Relaxed structures: Al3Sb2P

Films of Al3Sb2P were cut with (100) or (110) faces. Each has the bulk's composition, and bare surfaces. Indices refer to the conventional cell of the ordered crystal (Cmc21). The in-plane lattice was held at the bulk's, and all atoms relaxed.

The (100) surface of Al3Sb2P (Cmc21), 12.5 Å film, relaxed in PBEsol (Quantum ESPRESSO):
24
Lattice="6.8544 0 0 0 7.2217 0 0 0 23.3412" pbc="T T F"
Sb 6.016 1.334 6.249
Sb 2.589 5.888 6.249
Al 3.594 0.908 7.16
Al 0.167 6.313 7.16
Al 0.123 2.519 8.437
Al 3.55 4.702 8.437
P 2.544 2.517 8.53
P 5.972 4.704 8.53
Sb 5.958 1.209 10.536
Al 3.287 1.358 10.485
Al 6.715 5.864 10.485
Sb 2.531 6.012 10.536
Sb 2.531 2.401 12.806
Sb 5.958 4.82 12.806
Al 6.715 2.253 12.856
Al 3.287 4.969 12.856
P 5.972 1.094 14.811
P 2.544 6.128 14.811
Al 3.55 1.092 14.904
Al 0.123 6.13 14.904
Al 0.167 2.702 16.181
Al 3.594 4.519 16.181
Sb 2.589 2.277 17.092
Sb 6.016 4.944 17.092

The (110) surface of Al3Sb2P (Cmc21), 12.5 Å film, relaxed in PBEsol (Quantum ESPRESSO):
24
Lattice="7.2232 0 0 0 6.8544 0 0 0 23.7398" pbc="T T F"
Sb 1.364 6.037 6.389
P 5.93 2.589 6.474
Al 6.421 0.43 7.131
Al 0.637 3.647 7.171
Al 4.941 3.279 8.488
Sb 4.817 5.94 8.721
Sb 2.398 2.525 8.799
Al 2.253 6.701 8.822
Sb 6.069 2.524 10.791
P 1.247 5.959 10.861
Al 6.213 6.713 10.864
Al 1.294 3.557 11.011
Al 2.314 0.13 12.729
P 2.361 2.532 12.879
Al 4.618 3.286 12.876
Sb 4.762 5.951 12.949
Al 1.355 3.274 14.918
Sb 1.21 5.952 14.941
Sb 6.015 2.513 15.019
Al 5.89 6.706 15.252
Al 2.971 0.219 16.569
Al 4.41 3.857 16.609
P 4.901 6.016 17.266
Sb 2.244 2.61 17.351
